Relaxed structures: ScInGa2N4

In ScInGa2N4, one N atom in 16 (site 4 of 4) was replaced by C or S. All runs used one cell of 32 atoms, in which the atoms and the lattice relaxed.

ScInGa2N4 (Pm), relaxed in PBEsol (Quantum ESPRESSO):
{"group": "Pm", "cell": {"a": 5.34, "b": 3.335, "c": 5.842, "beta": 90.23}, "sites": [["Ga", "1a", 0.5001, 0, 0.6594], ["Ga", "1a", 0.9983, 0, 0.3379], ["In", "1b", 0.0009, 0.5, 0.8289], ["N", "1a", 0.1365, 0, 0.6438], ["N", "1a", 0.6321, 0, 0.3482], ["N", "1b", 0.1109, 0.5, 0.1846], ["N", "1b", 0.5958, 0.5, 0.823], ["Sc", "1b", 0.5054, 0.5, 0.1742]]}

C substituting for N (site 4 of 4) in ScInGa2N4 (Pm), 1 in 16, spin-polarized, relaxed in PBEsol (Quantum ESPRESSO):
32
Lattice="-5.3794 0 5.8452 5.3389 0 5.8083 5.3592 6.7137 -0.0184" pbc="T T T"
N 3.173 5.072 1.024
Ga 2.634 3.418 1.977
N 6.047 6.683 2.051
N -1.988 0.016 3.818
N 3.387 3.385 3.796
Ga 5.347 3.355 3.831
Ga 5.333 6.71 3.836
N 8.747 6.686 3.778
Ga -0.027 3.361 3.854
N 0.624 1.678 4.703
N 0.573 5.033 4.747
N 5.932 5.037 4.729
Sc -2.643 1.678 4.826
Sc 2.721 1.678 4.773
Sc 2.679 5.044 4.804
Sc 8.038 5.026 4.786
In 0.014 1.678 6.772
N 3.179 1.678 6.837
In 5.355 1.678 6.814
In -0.044 5.013 6.818
In 5.315 5.058 6.8
N 3.153 4.999 6.851
C -2.161 1.678 7.002
Ga 2.657 0.02 7.794
Ga 2.657 3.336 7.794
Ga 2.614 6.653 7.804
N 0.715 0.008 7.893
N 0.715 3.349 7.893
N 6.027 3.387 7.877
N 3.351 3.341 9.627
Ga -0.032 0.002 9.676
N 0.576 1.678 10.578

S substituting for N (site 4 of 4) in ScInGa2N4 (Pm), 1 in 16, relaxed in PBEsol (Quantum ESPRESSO):
32
Lattice="-5.4032 0 5.9374 5.3852 0 5.9215 5.3942 6.7788 -0.008" pbc="T T T"
N 3.209 5.127 1.059
N 6.072 6.746 2.115
Ga 2.586 3.65 2.156
Ga -0.004 0.011 3.947
Ga -0.004 3.379 3.947
Ga 5.348 3.436 3.91
N 3.385 3.465 3.895
N 8.779 6.703 3.887
N 3.419 6.772 3.857
N 0.721 1.695 4.761
N 0.6 5.076 4.836
N 5.994 5.092 4.828
Sc 2.834 1.695 4.867
Sc 8.099 5.041 4.928
Sc 2.704 5.127 4.936
S -2.166 1.695 6.925
In 0.36 1.695 6.887
In -0.015 5.051 6.934
In 5.379 5.117 6.926
N 3.173 1.695 6.987
In 5.4 1.695 6.95
N 3.2 5.042 6.989
Ga 2.723 3.401 7.941
Ga 8.117 6.768 7.933
N 6.063 3.422 8.044
N 0.761 3.408 8.079
Ga 2.577 6.518 8.085
N 6.155 6.76 8.071
N 3.41 3.396 9.786
Ga 5.339 6.732 9.839
Sc 2.509 1.695 10.471
N 0.427 1.695 10.736
